Hexagonal Ti2V3N5 from first principles

Ti2V3N5 was modelled from Nb2Mo3N5 (P-6m2; itself made from MoN by substitution) by replacing Mo by V, then replacing Nb by Ti.

PBEsol: plane-wave DFT (Quantum ESPRESSO), gave the structure
HSE06: hybrid DFT (VASP), at the PBEsol geometry
SevenNet-l3i5: machine-learned potential, relaxed for itself
r2SCAN: meta-GGA DFT (VASP), relaxed for itself

Computing times, on virtual CPUs of a shared Intel Xeon server
Method | k-points | One run
PBEsol (Quantum ESPRESSO) | 13×13×3 | 3.6 min on 8 CPUs
r2SCAN (VASP) | 13×13×3 | not given
mTASK (VASP) | 13×13×3 | not given
N12-SX (VASP) | 7×7×1 | not given
HSE06 (VASP) | 7×7×1 | not given
RPA@r2SCAN (VASP) | n/a | not given
SevenNet-l3i5 | n/a | 1.1 s on 1 CPU
PBEsol+DMFT (w2dynamics) | 22×22×4 | not given
One run is the wall time to compute the 10-atom cell from scratch, at fixed geometry with those k-points, plus any analysis of its bands, orbitals and charges, which differs between methods. The RPA's time for a cell covers about twenty starts of its program, on the primitive cell and several k-meshes, which count as one run. DMFT's k-points and times are for primitive cells, which can have fewer atoms, and one run covers its bands and all the iterations of its loop.

The density of states is a broadened average over interpolated bands, and can be 20% or more from the value at the Fermi level itself. The spins were started parallel, and another order may lie lower.

The crystal is hexagonal (P-6m2). Its primitive cell in POSCAR format:
Ti2V3N5
1.0
2.7702 0 0
-1.3851 2.3991 0
0 0 13.2182
N Ti V
5 2 3
Direct
0.6667 0.3333 0.6946
0.6667 0.3333 0.9035
0.6667 0.3333 0.0965
0.6667 0.3333 0.3054
0.6667 0.3333 0.5
0 0 0.7994
0 0 0.2006
0 0 0.5987
0 0 0
0 0 0.4013

Property | Method and value
Formation energy (eV/atom) | PBEsol gives −1.463, SevenNet-l3i5 gives −1.251
Spin moment per atom (μB) | PBEsol gives 0.03, HSE06 gives 0.20, r2SCAN gives 0.19
Volume per atom (Å³) | PBEsol gives 8.78, SevenNet-l3i5 gives 9.21
Bulk modulus (GPa) | SevenNet-l3i5 gives 272
Density of states at E_F (states/eV per atom) | PBEsol gives 0.55, r2SCAN gives 0.23

It has no band gap in PBEsol, and the states at the Fermi level are mainly Ti d and V d. Dynamical mean-field theory (PBEsol+DMFT in w2dynamics; U = 4.6 eV and J = 0.57 eV on Ti d; U = 5.8 eV and J = 0.64 eV on V d; a static U of 6 eV on N p) describes the paramagnet at 600 K. Such results depend on U and J, and some true Mott insulators stay metals. The paramagnet is a Fermi liquid. It has a mass enhancement of 1.3 and no large unscreened d moment.

At 0 K, SevenNet-l3i5 finds no imaginary vibration in a supercell of 40 atoms. The RPA's numerical error is about 5 meV per atom in a crystal with a clear gap and 15 in one without, or at times three times that, so it doesn't resolve smaller differences. In RPA@r2SCAN (VASP), at the PBEsol geometry and so with some strain energy, this crystal's formation energy from the elements is −1.227 eV/atom.